Hexagonal Hf2Rh2GaAl from first principles

This crystal was built from Ti2Rh2GaAl (P-6m2) by replacing Ti by Hf.

The geometry is from r2SCAN (our DFT code, 500 eV cutoff) under symmetry constraints. Values from the hybrid HSE06 (our DFT code), PBEsol (our DFT code) and the machine-learned potential MACE-MPA-0 follow a separate relaxation.

Computing times, on virtual CPUs of a shared AMD EPYC server
Method | k-points | One run
r2SCAN (our DFT code) | 9×9×7 | 55 s on 1 CPU
r2SCAN (VASP) | 9×9×7 | not given
PBEsol (our DFT code) | 9×9×7 | 52 s on 1 CPU
LAK (VASP) | 9×9×7 | not given
HSE06 (our DFT code) | 7×7×6 | 77 s on 4 CPUs
MACE-MPA-0 | n/a | under 1 s on 1 CPU
One run is the wall time to compute the 6-atom cell from scratch, at fixed geometry with those k-points, plus any analysis of its bands, orbitals and charges, which differs between methods.

A machine-learned potential finds that this structure, once disturbed, distorts and gains at least 73 meV per atom. HSE06 tends to make a metal's bands too wide and its moments too large, so a GGA is often nearer to measurement. The density of states is a broadened average over interpolated bands, and can be 20% or more from the value at the Fermi level itself.

The crystal is hexagonal, P-6m2 (No. 187), with a = 4.395 Å, c = 5.910 Å. Its sites are Al 1e (2/3, 1/3, 0); Hf 2g (0, 0, 0.252); Ga 1d (1/3, 2/3, 1/2); Rh 1c (1/3, 2/3, 0), 1f (2/3, 1/3, 1/2).

At 0 K, PBEsol finds no imaginary vibration at the zone centre, though HSE06 finds it unstable, with imaginary vibration at the zone centre (down to 49i cm⁻¹).

Formation energy (eV/atom): r2SCAN gives −0.798, HSE06 gives −0.895, PBEsol gives −0.757, MACE-MPA-0 gives −0.770
Volume per atom (Å³): r2SCAN gives 16.47, HSE06 gives 16.57, PBEsol gives 16.01, MACE-MPA-0 gives 16.79
Bulk modulus (GPa): PBEsol gives 159, MACE-MPA-0 gives 155
Density of states at E_F (states/eV per atom): r2SCAN gives 0.62, HSE06 gives 0.41, PBEsol gives 0.65
Shear modulus (GPa): PBEsol gives 50, MACE-MPA-0 gives 38
Debye temperature from elasticity (K): PBEsol gives 277, MACE-MPA-0 gives 246
Highest phonon at Γ (cm⁻¹): HSE06 gives 350, PBEsol gives 335, MACE-MPA-0 gives 337

It has no band gap in r2SCAN, and the states at the Fermi level are mainly Hf d and Rh d. It has none in HSE06 either.